Relaxed structures: RbSbS2

In RbSbS2, one S atom in 16 (site 3 of 4) was replaced by P, As or Se. All runs used one cell of 32 atoms, in which the atoms and the lattice relaxed.

RbSbS2 (P-1), relaxed in HSE06:
{"group": "P-1", "cell": {"a": 6.629, "b": 6.674, "c": 12.193, "alpha": 98.7, "beta": 100.93, "gamma": 104.39}, "sites": [["Rb", "2i", 0.1054, 0.7831, 0.9177], ["Rb", "2i", 0.4343, 0.1727, 0.3465], ["S", "2i", 0.0176, 0.6671, 0.6294], ["S", "2i", 0.0328, 0.2728, 0.8189], ["S", "2i", 0.369, 0.3037, 0.6261], ["S", "2i", 0.4279, 0.3076, 0.0924], ["Sb", "2i", 0.007, 0.7043, 0.4095], ["Sb", "2i", 0.4143, 0.3186, 0.8457]]}

RbSbS2 (P-1), relaxed in PBEsol:
{"group": "P-1", "cell": {"a": 6.428, "b": 6.488, "c": 12.059, "alpha": 101.18, "beta": 99.43, "gamma": 103.8}, "sites": [["Rb", "2i", 0.1768, 0.4363, 0.3467], ["Rb", "2i", 0.2203, 0.8983, 0.0813], ["S", "2i", 0.2575, 0.0232, 0.8177], ["S", "2i", 0.2891, 0.3773, 0.6243], ["S", "2i", 0.3031, 0.426, 0.0899], ["S", "2i", 0.3289, 0.981, 0.3666], ["Sb", "2i", 0.2814, 0.991, 0.5859], ["Sb", "2i", 0.3038, 0.4152, 0.849]]}

RbSbS2 (P-1), relaxed in r2SCAN:
{"group": "P-1", "cell": {"a": 6.567, "b": 6.57, "c": 12.192, "alpha": 101.07, "beta": 99.16, "gamma": 104.19}, "sites": [["Rb", "2i", 0.1698, 0.4347, 0.3465], ["Rb", "2i", 0.2128, 0.892, 0.0797], ["S", "2i", 0.2665, 0.0284, 0.8183], ["S", "2i", 0.2975, 0.3726, 0.625], ["S", "2i", 0.3059, 0.4248, 0.092], ["S", "2i", 0.3303, 0.9826, 0.3683], ["Sb", "2i", 0.2899, 0.991, 0.5884], ["Sb", "2i", 0.3119, 0.4151, 0.8461]]}

P substituting for S (site 3 of 4) in RbSbS2 (P-1), 1 in 16, spin-polarized, relaxed in HSE06:
32
Lattice="-5.0709 -6.5396 -0.1434 8.2677 -6.4618 0.0099 -3.4468 3.6649 11.8006" pbc="T T T"
Rb -3.597 -7.568 0.816
Rb 3.083 -7.288 0.962
P -3.592 -4.006 0.959
S 2.894 -3.978 1.026
Sb -0.078 -9.655 1.652
S -0.5 -7.29 1.941
S 6.232 -7.075 2.027
Sb -1.556 -2.944 1.978
Rb -5.326 -4.788 4.024
Rb 1.438 -4.721 4.022
S 2.905 -7.841 4.197
S 4.528 -3.491 4.338
S 1.547 -1.208 4.343
S -2.208 -3.377 4.397
Sb -1.156 -7.715 4.646
Sb -3.114 -1.14 4.883
Sb 0.887 -1.731 6.955
Sb 2.115 -7.994 7.08
S -1.799 -8.249 7.216
S -4.763 -5.945 7.223
S 1.737 -5.678 7.264
S -3.7 -1.727 7.308
Rb -1.61 -4.775 7.566
Rb 4.908 -4.742 7.576
S 0.271 -2.077 9.635
S -6.446 -1.883 9.67
Sb -0.028 0.306 9.976
Sb 1.738 -6.001 10.373
S -2.948 -5.439 10.528
Rb -3.261 -2.031 10.676
Rb 3.393 -1.974 10.726
S -4.259 1.102 10.682

P substituting for S (site 3 of 4) in RbSbS2 (P-1), 1 in 16, spin-polarized, relaxed in PBEsol:
32
Lattice="-4.8751 -6.3769 -0.0113 7.9804 -6.3255 -0.0336 -3.4805 3.4692 11.5732" pbc="T T T"
Rb -3.42 -7.286 0.927
P 4.306 -10.203 0.956
Rb 2.974 -7.14 0.961
S 2.65 -3.905 0.988
Sb -0.035 -9.515 1.664
Sb -1.534 -2.882 1.814
S -0.384 -7.133 2.051
S 6.044 -6.83 2.06
Rb 1.287 -4.566 3.974
Rb -5.108 -4.597 4.063
S 2.858 -7.521 4.166
S 1.503 -1.164 4.228
S 4.406 -3.577 4.273
S -2.048 -3.346 4.347
Sb -0.99 -7.611 4.729
Sb -2.796 -1.059 4.833
Sb 0.757 -1.807 6.737
Sb 2.038 -7.937 6.768
S -4.807 -5.878 7.164
S 1.533 -5.627 7.241
S -1.755 -8.084 7.281
S -3.533 -1.716 7.28
Rb -1.746 -4.675 7.505
Rb 4.689 -4.662 7.495
S 0.041 -2.249 9.426
S -6.36 -2.184 9.458
Sb -0.333 0.132 9.776
Sb 1.407 -6.184 10.088
S -3.046 -5.404 10.472
Rb -3.315 -2.089 10.602
Rb 3.086 -2.03 10.554
S -4.369 0.994 10.572

P substituting for S (site 3 of 4) in RbSbS2 (P-1), 1 in 16, spin-polarized, relaxed in r2SCAN:
32
Lattice="-4.9729 -6.4386 -0.0398 8.1624 -6.4036 -0.0266 -3.5287 3.5376 11.7441" pbc="T T T"
Rb -3.531 -7.433 0.875
Rb 3.02 -7.254 0.949
P 4.488 -10.369 0.955
S 2.793 -3.96 1.035
Sb -0.056 -9.549 1.74
Sb -1.571 -2.946 1.896
S -0.456 -7.167 2.043
S 6.162 -6.993 2.042
Rb 1.338 -4.654 4.032
Rb -5.275 -4.678 4.084
S 2.956 -7.669 4.215
S 4.458 -3.49 4.347
S 1.471 -1.183 4.289
S -2.13 -3.413 4.388
Sb -1.13 -7.599 4.748
Sb -2.913 -1.134 4.905
Sb 2.148 -8.04 6.939
Sb 0.771 -1.757 6.871
S -1.826 -8.161 7.313
S -4.811 -5.868 7.272
S 1.652 -5.734 7.273
S -3.576 -1.735 7.356
Rb -1.659 -4.71 7.618
Rb 4.823 -4.702 7.589
S 0.116 -2.168 9.57
S -6.433 -2.114 9.609
Sb -0.209 0.222 9.914
Sb 1.51 -6.183 10.261
S -3.029 -5.408 10.586
Rb -3.301 -2.04 10.744
Rb 3.213 -2.018 10.706
S -4.436 1.034 10.68

As substituting for S (site 3 of 4) in RbSbS2 (P-1), 1 in 16, spin-polarized, relaxed in HSE06:
32
Lattice="-5.0773 -6.567 -0.142 8.2577 -6.4734 0.0102 -3.4427 3.6704 11.8288" pbc="T T T"
Rb 3.074 -7.283 0.953
As -3.664 -4.072 0.974
S 2.922 -3.992 1.032
Rb 1.46 -1.087 0.959
Sb -0.07 -9.666 1.668
S -0.523 -7.307 1.947
Sb -1.539 -2.962 2.021
S 6.219 -7.108 2.05
Rb 1.448 -4.744 4.021
Rb -5.336 -4.817 4.099
S 2.901 -7.882 4.184
S 4.528 -3.485 4.347
S -2.19 -3.385 4.433
S 1.536 -1.215 4.363
Sb -1.173 -7.74 4.664
Sb -3.118 -1.148 4.889
Sb 0.886 -1.728 6.976
Sb 2.103 -8.016 7.091
S -1.804 -8.281 7.231
S 1.745 -5.694 7.243
S -4.759 -5.97 7.259
S -3.704 -1.745 7.316
Rb -1.602 -4.8 7.596
Rb 4.907 -4.76 7.594
S 0.272 -2.078 9.664
S -6.472 -1.857 9.676
Sb -0.015 0.305 10.015
Sb 1.707 -5.967 10.332
S -2.938 -5.465 10.56
Rb -3.292 -2.042 10.686
S -4.272 1.1 10.688
Rb 3.386 -1.99 10.753

As substituting for S (site 3 of 4) in RbSbS2 (P-1), 1 in 16, spin-polarized, relaxed in PBEsol:
32
Lattice="-4.8796 -6.4155 -0.0171 7.9423 -6.329 -0.0119 -3.4379 3.4651 11.6026" pbc="T T T"
Rb -3.446 -7.413 0.917
As 4.22 -10.309 1.002
Rb 2.936 -7.138 0.958
S 2.697 -3.933 1.009
Sb -0.013 -9.522 1.682
Sb -1.492 -2.94 1.871
S -0.416 -7.148 2.05
S 6.005 -6.905 2.09
Rb 1.324 -4.63 3.98
S 2.819 -7.652 4.153
Rb -5.069 -4.675 4.154
S 1.488 -1.212 4.247
S 4.425 -3.572 4.284
S -1.977 -3.364 4.4
Sb -1.009 -7.654 4.748
Sb -2.822 -1.095 4.834
Sb 1.99 -7.911 6.834
Sb 0.762 -1.834 6.765
S -4.784 -5.938 7.208
S 1.561 -5.584 7.182
S -1.747 -8.14 7.29
S -3.535 -1.748 7.287
Rb -1.72 -4.712 7.539
Rb 4.696 -4.686 7.537
S 0.057 -2.27 9.471
S -6.413 -2.031 9.502
Sb -0.291 0.113 9.826
Sb 1.348 -5.997 10.08
S -3.01 -5.438 10.5
Rb -3.349 -2.093 10.6
Rb 3.092 -2.045 10.581
S -4.329 1.006 10.598

As substituting for S (site 3 of 4) in RbSbS2 (P-1), 1 in 16, spin-polarized, relaxed in r2SCAN:
32
Lattice="-4.9785 -6.4628 -0.0404 8.1489 -6.4104 -0.0182 -3.5142 3.5373 11.7754" pbc="T T T"
Rb -3.55 -7.525 0.866
Rb 3.001 -7.251 0.94
As 4.436 -10.448 0.999
S 2.822 -3.983 1.038
Sb -0.046 -9.565 1.749
S -0.478 -7.187 2.042
Sb -1.528 -2.97 1.978
S 6.14 -7.035 2.069
Rb 1.362 -4.695 4.029
S 2.925 -7.751 4.202
Rb -5.271 -4.729 4.164
S 1.468 -1.207 4.306
S 4.466 -3.495 4.35
S -2.095 -3.412 4.447
Sb -1.138 -7.633 4.76
Sb -2.953 -1.142 4.918
Sb 0.783 -1.77 6.893
Sb 2.111 -8.029 6.994
S 1.674 -5.711 7.24
S -1.816 -8.191 7.325
S -4.797 -5.905 7.307
S -3.594 -1.759 7.368
Rb 4.832 -4.719 7.613
Rb -1.64 -4.73 7.655
S 0.121 -2.178 9.602
S -6.477 -2.023 9.646
Sb -0.189 0.212 9.949
Sb 1.483 -6.065 10.244
S -3.014 -5.435 10.616
Rb 3.21 -2.038 10.725
S -4.414 1.041 10.684
Rb -3.333 -2.046 10.753

Se substituting for S (site 3 of 4) in RbSbS2 (P-1), 1 in 16, relaxed in HSE06:
32
Lattice="-5.0382 -6.4615 -0.0596 8.3101 -6.4584 0.0207 -3.5349 3.5547 11.7428" pbc="T T T"
Rb -3.578 -7.441 0.901
Rb 3.101 -7.317 0.968
Se 4.404 -10.451 1.069
S 2.822 -3.969 1.079
Sb -0.092 -9.597 1.745
Sb -1.691 -3.059 1.858
S -0.478 -7.227 2.08
S 6.218 -7.159 2.139
Rb -5.268 -4.672 4.111
Rb 1.442 -4.668 4.061
S 3.149 -7.666 4.315
S 4.55 -3.484 4.385
S -2.127 -3.424 4.383
S 1.562 -1.198 4.362
Sb -1.103 -7.631 4.746
Sb -2.825 -1.123 4.822
Sb 2.432 -8.188 6.935
Sb 0.891 -1.768 6.922
S -1.786 -8.181 7.334
S -4.787 -5.922 7.305
S 1.87 -5.863 7.315
S -3.494 -1.736 7.343
Rb -1.67 -4.718 7.651
Rb 4.985 -4.716 7.671
S -6.468 -2.11 9.545
S 0.208 -2.178 9.611
Sb 1.505 -6.187 9.93
Sb -0.156 0.192 9.933
S -3.081 -5.424 10.617
S -4.665 1.055 10.623
Rb -3.381 -2.001 10.744
Rb 3.305 -2.011 10.761

Se substituting for S (site 3 of 4) in RbSbS2 (P-1), 1 in 16, relaxed in PBEsol:
32
Lattice="-4.8626 -6.3665 0.0038 7.9633 -6.3191 -0.0095 -3.4655 3.4308 11.5885" pbc="T T T"
Rb -3.438 -7.288 0.938
Rb 2.965 -7.151 0.948
S 2.672 -3.894 1.035
Se 4.12 -10.258 1.067
Sb -0.018 -9.439 1.732
Sb -1.563 -3.033 1.785
S -0.402 -7.06 2.104
S 6.019 -6.979 2.11
Rb 1.346 -4.581 4.009
Rb -5.072 -4.608 4.132
S 2.972 -7.527 4.226
S 4.429 -3.496 4.328
S 1.454 -1.184 4.252
S -1.97 -3.453 4.362
Sb -1.032 -7.537 4.785
Sb -2.637 -1.139 4.81
Sb 2.2 -8.055 6.776
Sb 0.712 -1.758 6.78
S 1.633 -5.722 7.21
S -1.782 -8.08 7.327
S -4.779 -5.807 7.254
S -3.385 -1.744 7.318
Rb -1.704 -4.679 7.563
Rb 4.717 -4.659 7.563
S -6.383 -2.201 9.451
S 0.036 -2.234 9.471
Sb 1.231 -6.136 9.821
Sb -0.318 0.146 9.848
S -3.016 -5.387 10.543
S -4.56 0.969 10.549
Rb -3.355 -2.057 10.627
Rb 3.072 -2.047 10.601

Se substituting for S (site 3 of 4) in RbSbS2 (P-1), 1 in 16, relaxed in r2SCAN:
32
Lattice="-4.9577 -6.4066 -0.0061 8.1766 -6.4029 -0.0047 -3.5473 3.4813 11.7209" pbc="T T T"
Rb -3.532 -7.389 0.907
Rb 3.023 -7.278 0.939
Se 4.318 -10.388 1.084
S 2.766 -3.961 1.07
Sb -0.057 -9.526 1.783
Sb -1.628 -3.041 1.867
S -0.447 -7.144 2.115
S 6.136 -7.075 2.133
Rb -5.222 -4.643 4.147
Rb 1.364 -4.642 4.053
S 3.067 -7.605 4.291
S 1.491 -1.196 4.315
S 4.487 -3.492 4.378
S -2.068 -3.433 4.411
Sb -1.092 -7.572 4.796
Sb -2.767 -1.12 4.852
Sb 2.334 -8.153 6.901
Sb 0.797 -1.785 6.881
S -4.803 -5.872 7.324
S 1.758 -5.82 7.296
S -1.795 -8.143 7.381
S -3.458 -1.749 7.381
Rb 4.887 -4.7 7.649
Rb -1.674 -4.702 7.656
S -6.455 -2.168 9.559
S 0.111 -2.221 9.582
Sb 1.371 -6.179 9.919
Sb -0.255 0.16 9.913
S -3.082 -5.397 10.632
S -4.656 1.023 10.63
Rb 3.199 -2.025 10.746
Rb -3.373 -2.013 10.774
